Relaxed structures: SmC3O6H3

One point defect at a time was put into SmC3O6H3: O vacancy (2-fold site); O interstitial; Li interstitial. The perfect cell has 26 atoms. Its lattice was held, and the atoms relaxed.

SmC3O6H3 (R3m), spin-polarized, relaxed in PBEsol:
{"group": "R3m", "cell": {"a": 10.525, "c": 4.009}, "sites": [["C", "9b", 0.0265, 0.5132, 0.1319], ["H", "9b", 0.172, 0.344, 0.2006], ["O", "9b", 0.0847, 0.1693, 0.5154], ["O", "9b", 0.2009, 0.4019, 0.6923], ["Sm", "3a", 0, 0, 0.0075]]}

A neutral O interstitial in SmC3O6H3 (R3m), 26-atom cell, spin-polarized, relaxed in PBEsol:
27
Lattice="5.2625 -3.0383 2.6724 -5.2625 -3.0383 2.6724 0 -6.0767 -2.6724" pbc="T T T"
Sm 0.065 -6.128 -2.59
C -2.4 -7.43 -0.751
C -0.059 -3.325 -0.769
C 2.373 -7.456 -0.59
O 0.029 -4.577 -0.567
O -1.283 -6.856 -0.549
O 3.339 -7.998 -0.016
O 1.451 -6.866 0.038
O -0.208 -2.471 0.139
O -3.186 -7.79 0.159
C -2.805 -4.438 0.475
C -0.036 -9.371 0.626
C 2.832 -4.372 0.626
O -2.028 -4.886 1.376
Sm 0.002 -6.061 1.468
O -0.105 -8.546 1.564
O 2.077 -4.692 1.572
H 2.762 -7.641 2.093
H -0.036 -2.925 2.247
H -2.751 -7.613 2.251
H -2.447 -4.699 2.7
O 1.387 -6.873 3.395
O -1.297 -6.843 3.437
O 0.021 -4.559 3.449
H -0.013 -9.062 3.518
H 2.576 -4.567 3.533
O -3.1 -4.387 3.456

A neutral Li interstitial in SmC3O6H3 (R3m), 26-atom cell, spin-polarized, relaxed in PBEsol:
27
Lattice="5.2625 -3.0383 2.6724 -5.2625 -3.0383 2.6724 0 -6.0767 -2.6724" pbc="T T T"
C -2.354 -7.596 -0.904
C 0.122 -3.389 -0.911
O -1.245 -6.999 -0.751
O -0.059 -4.625 -0.778
O 1.484 -6.969 -0.679
C 2.706 -7.206 -0.412
O 3.109 -8.364 -0.167
O -3.077 -7.98 0.047
O 0.298 -2.593 0.061
C 2.829 -4.442 0.402
C -0.175 -9.516 0.504
C -2.827 -4.597 0.474
Sm -0.041 -6.172 1.281
O 1.992 -4.727 1.317
O 0.079 -8.628 1.352
O -2.152 -4.97 1.465
Li 1.416 -2.878 1.573
H -2.762 -7.572 2.013
H 2.762 -7.96 2.136
H -0.54 -3.12 2.169
H -1.831 -9.408 2.265
Sm -5.126 -3.187 2.607
O 1.403 -6.91 3.217
O -1.263 -7.083 3.294
H 0.133 -9.042 3.408
H 2.574 -4.753 3.4
O -0.045 -4.68 3.351
